Crystal record: TaNb4TiN6 (P4/mmm)

This crystal was built from TaNb4CrN6 (P4/mmm; itself made from NbN by substitution) by replacing Cr by Ti.

Structure relaxed by PBEsol in the program Quantum ESPRESSO. Relaxed separately: the machine-learned potential PET-OMat-S.

Computing times, on virtual CPUs of a shared server
Method | k-points | One run
PBEsol (Quantum ESPRESSO) | 10×10×3 | 3.2 min on 8 CPUs
PET-OMat-S | n/a | under 1 s on 1 CPU
One run is the wall time to compute the 12-atom cell from scratch, at fixed geometry with those k-points, plus any analysis of its bands, orbitals and charges, which differs between methods.

A machine-learned potential finds that this structure, once disturbed, distorts and gains at least 24 meV per atom. The density of states is a broadened average over interpolated bands, and can be 20% or more from the value at the Fermi level itself.

Property | Method and value
Formation energy (eV/atom) | PBEsol gives −1.317, PET-OMat-S gives −1.076
Volume per atom (Å³) | PBEsol gives 10.31, PET-OMat-S gives 10.86
Bulk modulus (GPa) | PET-OMat-S gives 279
Density of states within 0.4 eV of E_F (states/eV per atom) | PBEsol gives 0.46

It has no band gap in PBEsol.

At 0 K, PET-OMat-S finds it unstable, with imaginary vibration in a supercell of 48 atoms (down to 136i cm⁻¹).

The crystal is tetragonal (P4/mmm). Its primitive cell in extended XYZ format, in Å:
12
Lattice="3.0742 0 0 0 3.0742 0 0 0 13.0968" pbc="T T T"
N 0 0 8.641
N 1.537 1.537 10.943
N 0 0 0
N 1.537 1.537 2.154
N 0 0 4.456
N 1.537 1.537 6.548
Ti 0 0 6.548
Nb 0 0 10.812
Nb 0 0 2.285
Nb 1.537 1.537 4.383
Nb 1.537 1.537 8.714
Ta 1.537 1.537 0